Relaxed structures: BiSb3S3Te3

One point defect at a time was put into a sheet of BiSb3S3Te3: Sb-on-S antisite (next to 2 Bi and 1 Sb); S vacancy (next to 1 Bi and 2 Sb); Bi-on-Te antisite (site 2 of 3). The perfect cell has 20 atoms. Its lattice was held, and the atoms relaxed.

A neutral Sb-on-S antisite (next to 2 Bi and 1 Sb) in a sheet of BiSb3S3Te3, 20-atom cell, relaxed in PBE (VASP):
20
Lattice="7.1839 4.1502 0 -7.1839 4.1502 0 0 0 20.1658" pbc="T T F"
Sb -2.207 4.15 6.05
S 1.299 1.986 6.449
S 1.299 6.315 6.449
S 4.742 4.15 6.623
Sb -4.681 4.15 7.587
Sb 2.525 4.15 7.829
Bi -1.052 2.114 7.968
Bi -1.052 6.187 7.968
Te 3.52 2.059 9.867
S -0.129 4.15 9.916
Te 3.52 6.241 9.867
S 7.06 4.15 10.331
Sb 1.053 2.046 11.838
Sb -2.303 4.15 11.803
Sb 4.789 4.15 11.782
Sb 1.053 6.255 11.838
Te -4.826 4.15 13.517
Te 2.304 4.15 13.587
Te -1.273 2.06 13.664
Te -1.273 6.24 13.664

A neutral S vacancy (next to 1 Bi and 2 Sb) in a sheet of BiSb3S3Te3, 20-atom cell, relaxed in PBE (VASP):
19
Lattice="7.1839 4.1502 0 -7.1839 4.1502 0 0 0 20.1658" pbc="T T F"
S 1.418 6.225 6.503
S -2.441 4.141 6.668
S 4.743 4.16 6.668
Sb -4.746 4.089 7.793
Sb 2.438 4.212 7.793
Bi -1.17 6.225 7.997
Bi -0.961 2.075 8.065
Te 3.556 6.225 9.823
Te 3.565 2.075 9.87
S -0.073 4.113 9.866
S 7.111 4.188 9.866
Sb 1.021 2.075 11.677
Sb 4.827 4.141 11.818
Sb -2.357 4.16 11.818
Sb 1.098 6.225 11.76
Te 2.31 4.118 13.424
Te -4.873 4.182 13.424
Te -1.191 2.075 13.643
Te -1.237 6.225 13.638

A neutral Bi-on-Te antisite (site 2 of 3) in a sheet of BiSb3S3Te3, 20-atom cell, spin-polarized, relaxed in PBE (VASP):
20
Lattice="7.1839 4.1502 0 -7.1839 4.1502 0 0 0 20.1658" pbc="T T F"
S 1.38 2.042 6.443
S 1.38 6.259 6.443
S -2.439 4.15 6.545
S 4.71 4.15 6.567
Sb -4.718 4.15 7.646
Sb 2.49 4.15 7.706
Bi -1.07 2.113 8.028
Bi -1.07 6.187 8.028
S -0.061 4.15 9.625
Te -3.584 2.092 9.939
S 7.061 4.15 9.89
Te -3.584 6.209 9.939
Sb 4.876 4.15 11.689
Sb 1.074 2.058 11.841
Sb 1.074 6.243 11.841
Sb -2.488 4.15 11.965
Te 2.361 4.15 13.447
Te -1.225 2.068 13.665
Bi -4.942 4.15 13.681
Te -1.225 6.233 13.665
